Magnetic moments of Gd3Ag2ZnGa8 (Immm)

The starting structure is that of Dy3Ag3Ga8 (Immm), with Dy replaced by Gd, and the Ag on one of its sites replaced by Zn.

Method
VASP relaxed the atoms and the lattice in PBE+U, with PBE PAW potentials (Zn, Ga_d, Ag, Gd), a 520 eV cutoff, Gaussian smearing of 0.1 eV, U = 6 eV on Gd f and 7×7×7 k-points along the computed cell's own vectors. The spins are collinear and spin–orbit coupling is left out, so no moment has an orbital part. An atom's moment is the part within a sphere round it, so the atoms' moments needn't add up to the cell's. In a test, a search of spin orders like the one below ended with antiparallel spins for three in four known antiferromagnets, and with parallel ones for seven in eight ferromagnets.

Computing times, on virtual CPUs of a shared Intel Xeon server
Method | k-points | Work | Runs | Total CPU time
PBE+U (VASP) | 7×7×7 | 1 cell of 14 atoms, relaxed | 11 | 110 h
A total includes any relaxation, mostly from another method's geometry, and further runs for band edges, spin states, other properties or references, whose cells and meshes can differ.

The PBE+U formation energy is against the pure elements, each relaxed by the same method, and has no fitted corrections. In a test on known compounds, such values lay typically 0.05 eV per atom from measured enthalpies, and over 0.18 in one case of ten. It doesn't show whether the crystal is stable against other compounds.

Structure
The crystal is orthorhombic, Immm (No. 71), with a = 4.352 Å, b = 9.523 Å, c = 13.128 Å. These and the sites are of the conventional cell, and the computed one has 14 atoms.

Element | Site | Position | Spin moment in PBE+U (μB)
Zn | 2b | 1/2, 0, 0 | −0.01
Ga | 8l | 0, 0.2832, 0.3573 | −0.02
Ga | 8l | 0, 0.3665, 0.1570 | −0.02
Ag | 4g | 0, 0.1863, 0 | 0.00
Gd | 2c | 0, 0, 1/2 | 6.97
Gd | 4i | 0, 0, 0.2011 | 6.94

Results
Property | Method and value
Net spin moment of the 14-atom cell | PBE+U gives 21.71 μB
Formation energy | PBE+U gives −0.441 eV/atom
Volume | PBE+U gives 19.43 Å³ per atom

In PBE+U the state given has parallel spins, and no gap or one of under 0.1 eV. Its spins started with sizes of 7 μB on Gd. The crystal was first relaxed from a start with parallel spins, and two other patterns of signs were then tried at that geometry. The first state is the one given. The nearest other had antiparallel spins that cancel, and lay within 1 meV per atom of Gd of it, above or below. So small a difference leaves the true order open. The relaxation kept the symmetry of the atoms and their starting spins. Any distortions of under 0.02 Å were then averaged out.